Relaxed structures: ScAu

In ScAu, one Sc atom in 16 was replaced by Y, Cd or Hf. All runs used one cell of 32 atoms, in which the atoms and the lattice relaxed.

ScAu (Pm-3m), relaxed in r2SCAN:
{"group": "Pm-3m", "cell": {"a": 3.384}, "sites": [["Au", "1b", 0.5, 0.5, 0.5], ["Sc", "1a", 0, 0, 0]]}

ScAu (Pm-3m), relaxed in HSE06:
{"group": "Pm-3m", "cell": {"a": 3.392}, "sites": [["Au", "1b", 0.5, 0.5, 0.5], ["Sc", "1a", 0, 0, 0]]}

ScAu (Pm-3m), relaxed in HSE03:
{"group": "Pm-3m", "cell": {"a": 3.395}, "sites": [["Au", "1b", 0.5, 0.5, 0.5], ["Sc", "1a", 0, 0, 0]]}

Y substituting for Sc in ScAu (Pm-3m), 1 in 16, relaxed in r2SCAN:
{"group": "Fm-3m", "cell": {"a": 13.592}, "sites": [["Au", "32f", 0.1247, 0.1247, 0.3753], ["Au", "32f", 0.1288, 0.1288, 0.1288], ["Sc", "4b", 0, 0, 0.5], ["Sc", "8c", 0.25, 0.25, 0.25], ["Sc", "24d", 0, 0.25, 0.25], ["Sc", "24e", 0, 0, 0.2516], ["Y", "4a", 0, 0, 0]]}

Y substituting for Sc in ScAu (Pm-3m), 1 in 16, relaxed in PBEsol:
{"group": "Fm-3m", "cell": {"a": 13.479}, "sites": [["Au", "32f", 0.1245, 0.1245, 0.3755], ["Au", "32f", 0.1288, 0.1288, 0.1288], ["Sc", "4b", 0, 0, 0.5], ["Sc", "8c", 0.25, 0.25, 0.25], ["Sc", "24d", 0, 0.25, 0.25], ["Sc", "24e", 0, 0, 0.2513], ["Y", "4a", 0, 0, 0]]}

Y substituting for Sc in ScAu (Pm-3m), 1 in 16, relaxed in HSE06:
{"group": "Fm-3m", "cell": {"a": 13.624}, "sites": [["Au", "32f", 0.1249, 0.1249, 0.3751], ["Au", "32f", 0.1286, 0.1286, 0.1286], ["Sc", "4b", 0, 0, 0.5], ["Sc", "8c", 0.25, 0.25, 0.25], ["Sc", "24d", 0, 0.25, 0.25], ["Sc", "24e", 0, 0, 0.2517], ["Y", "4a", 0, 0, 0]]}

Y substituting for Sc in ScAu (Pm-3m), 1 in 16, relaxed in HSE03:
{"group": "Fm-3m", "cell": {"a": 13.633}, "sites": [["Au", "32f", 0.1248, 0.1248, 0.3752], ["Au", "32f", 0.1286, 0.1286, 0.1286], ["Sc", "4b", 0, 0, 0.5], ["Sc", "8c", 0.25, 0.25, 0.25], ["Sc", "24d", 0, 0.25, 0.25], ["Sc", "24e", 0, 0, 0.2517], ["Y", "4a", 0, 0, 0]]}

Cd substituting for Sc in ScAu (Pm-3m), 1 in 16, relaxed in r2SCAN:
{"group": "Fm-3m", "cell": {"a": 13.528}, "sites": [["Au", "32f", 0.1222, 0.1222, 0.3778], ["Au", "32f", 0.1306, 0.1306, 0.1306], ["Cd", "4a", 0, 0, 0], ["Sc", "4b", 0, 0, 0.5], ["Sc", "8c", 0.25, 0.25, 0.25], ["Sc", "24d", 0, 0.25, 0.25], ["Sc", "24e", 0, 0, 0.2433]]}

Cd substituting for Sc in ScAu (Pm-3m), 1 in 16, relaxed in PBEsol:
{"group": "Fm-3m", "cell": {"a": 13.417}, "sites": [["Au", "32f", 0.1222, 0.1222, 0.3778], ["Au", "32f", 0.1304, 0.1304, 0.1304], ["Cd", "4a", 0, 0, 0], ["Sc", "4b", 0, 0, 0.5], ["Sc", "8c", 0.25, 0.25, 0.25], ["Sc", "24d", 0, 0.25, 0.25], ["Sc", "24e", 0, 0, 0.2431]]}

Cd substituting for Sc in ScAu (Pm-3m), 1 in 16, relaxed in HSE06:
{"group": "Fm-3m", "cell": {"a": 13.562}, "sites": [["Au", "32f", 0.1231, 0.1231, 0.3769], ["Au", "32f", 0.1301, 0.1301, 0.1301], ["Cd", "4a", 0, 0, 0], ["Sc", "4b", 0, 0, 0.5], ["Sc", "8c", 0.25, 0.25, 0.25], ["Sc", "24d", 0, 0.25, 0.25], ["Sc", "24e", 0, 0, 0.2447]]}

Cd substituting for Sc in ScAu (Pm-3m), 1 in 16, relaxed in HSE03:
{"group": "Fm-3m", "cell": {"a": 13.572}, "sites": [["Au", "32f", 0.123, 0.123, 0.377], ["Au", "32f", 0.1302, 0.1302, 0.1302], ["Cd", "4a", 0, 0, 0], ["Sc", "4b", 0, 0, 0.5], ["Sc", "8c", 0.25, 0.25, 0.25], ["Sc", "24d", 0, 0.25, 0.25], ["Sc", "24e", 0, 0, 0.2445]]}

Hf substituting for Sc in ScAu (Pm-3m), 1 in 16, relaxed in r2SCAN:
{"group": "Fm-3m", "cell": {"a": 13.544}, "sites": [["Au", "32f", 0.1229, 0.1229, 0.1229], ["Au", "32f", 0.1256, 0.1256, 0.3744], ["Hf", "4a", 0, 0, 0], ["Sc", "4b", 0, 0, 0.5], ["Sc", "8c", 0.25, 0.25, 0.25], ["Sc", "24d", 0, 0.25, 0.25], ["Sc", "24e", 0, 0, 0.2524]]}

Hf substituting for Sc in ScAu (Pm-3m), 1 in 16, relaxed in PBEsol:
{"group": "Fm-3m", "cell": {"a": 13.431}, "sites": [["Au", "32f", 0.1235, 0.1235, 0.1235], ["Au", "32f", 0.1254, 0.1254, 0.3746], ["Hf", "4a", 0, 0, 0], ["Sc", "4b", 0, 0, 0.5], ["Sc", "8c", 0.25, 0.25, 0.25], ["Sc", "24d", 0, 0.25, 0.25], ["Sc", "24e", 0, 0, 0.252]]}

Hf substituting for Sc in ScAu (Pm-3m), 1 in 16, relaxed in HSE06:
{"group": "Fm-3m", "cell": {"a": 13.577}, "sites": [["Au", "32f", 0.123, 0.123, 0.123], ["Au", "32f", 0.1255, 0.1255, 0.3745], ["Hf", "4a", 0, 0, 0], ["Sc", "4b", 0, 0, 0.5], ["Sc", "8c", 0.25, 0.25, 0.25], ["Sc", "24d", 0, 0.25, 0.25], ["Sc", "24e", 0, 0, 0.2521]]}

Hf substituting for Sc in ScAu (Pm-3m), 1 in 16, relaxed in HSE03:
{"group": "Fm-3m", "cell": {"a": 13.586}, "sites": [["Au", "32f", 0.123, 0.123, 0.123], ["Au", "32f", 0.1255, 0.1255, 0.3745], ["Hf", "4a", 0, 0, 0], ["Sc", "4b", 0, 0, 0.5], ["Sc", "8c", 0.25, 0.25, 0.25], ["Sc", "24d", 0, 0.25, 0.25], ["Sc", "24e", 0, 0, 0.2521]]}
